Relaxed structures: MgCd2ZnTe4

In MgCd2ZnTe4, every Te atom was replaced by O, S or Se. Each began in the structure of MgCd2ZnTe4, and the atoms and the lattice relaxed within its symmetry.

MgCd2ZnTe4 (Pmm2), relaxed in r2SCAN (our DFT code):
{"group": "Pmm2", "cell": {"a": 4.533, "b": 9.1, "c": 6.423}, "sites": [["Cd", "2g", 0, 0.242, 0.0006], ["Mg", "1d", 0.5, 0.5, 0.4981], ["Te", "1a", 0, 0, 0.277], ["Te", "1b", 0, 0.5, 0.2476], ["Te", "2h", 0.5, 0.241, 0.7366], ["Zn", "1c", 0.5, 0, 0.503]]}

MgCd2ZnTe4 (Pmm2), relaxed in vdW-DF-cx (SIESTA):
{"group": "Pmm2", "cell": {"a": 4.501, "b": 9.054, "c": 6.387}, "sites": [["Cd", "2g", 0, 0.242, 0.0008], ["Mg", "1d", 0.5, 0.5, 0.501], ["Te", "1a", 0, 0, 0.2763], ["Te", "1b", 0, 0.5, 0.2449], ["Te", "2h", 0.5, 0.239, 0.738], ["Zn", "1c", 0.5, 0, 0.5001]]}

MgCd2ZnO4 (Pmm2), relaxed in r2SCAN (our DFT code):
{"group": "Pmm2", "cell": {"a": 3.365, "b": 6.719, "c": 4.91}, "sites": [["Cd", "2g", 0, 0.2491, 0.9998], ["Mg", "1d", 0.5, 0.5, 0.4958], ["O", "1a", 0, 0, 0.2868], ["O", "1b", 0, 0.5, 0.2839], ["O", "2h", 0.5, 0.2516, 0.7149], ["Zn", "1c", 0.5, 0, 0.504]]}

MgCd2ZnO4 (Pmm2), relaxed in PBEsol (our DFT code):
{"group": "Pmm2", "cell": {"a": 3.366, "b": 6.716, "c": 4.887}, "sites": [["Cd", "2g", 0, 0.2489, 0.9998], ["Mg", "1d", 0.5, 0.5, 0.4956], ["O", "1a", 0, 0, 0.2867], ["O", "1b", 0, 0.5, 0.2823], ["O", "2h", 0.5, 0.2508, 0.7159], ["Zn", "1c", 0.5, 0, 0.504]]}

MgCd2ZnS4 (Pmm2), relaxed in PBEsol (our DFT code):
{"group": "Pmm2", "cell": {"a": 3.995, "b": 8.02, "c": 5.665}, "sites": [["Cd", "2g", 0, 0.2428, 0.0006], ["Mg", "1d", 0.5, 0.5, 0.4983], ["S", "1a", 0, 0, 0.2813], ["S", "1b", 0, 0.5, 0.2535], ["S", "2h", 0.5, 0.2414, 0.7314], ["Zn", "1c", 0.5, 0, 0.5028]]}

MgCd2ZnSe4 (Pmm2), relaxed in PBEsol (our DFT code):
{"group": "Pmm2", "cell": {"a": 4.187, "b": 8.408, "c": 5.928}, "sites": [["Cd", "2g", 0, 0.2424, 0.0006], ["Mg", "1d", 0.5, 0.5, 0.4979], ["Se", "1a", 0, 0, 0.2797], ["Se", "1b", 0, 0.5, 0.2509], ["Se", "2h", 0.5, 0.2414, 0.7335], ["Zn", "1c", 0.5, 0, 0.5031]]}

MgCd2ZnSe4 (Pmm2), relaxed in vdW-DF-cx (SIESTA):
{"group": "Pmm2", "cell": {"a": 4.211, "b": 8.428, "c": 5.938}, "sites": [["Cd", "2g", 0, 0.2422, 0.0002], ["Mg", "1d", 0.5, 0.5, 0.4988], ["Se", "1a", 0, 0, 0.2803], ["Se", "1b", 0, 0.5, 0.2511], ["Se", "2h", 0.5, 0.2411, 0.7341], ["Zn", "1c", 0.5, 0, 0.5013]]}
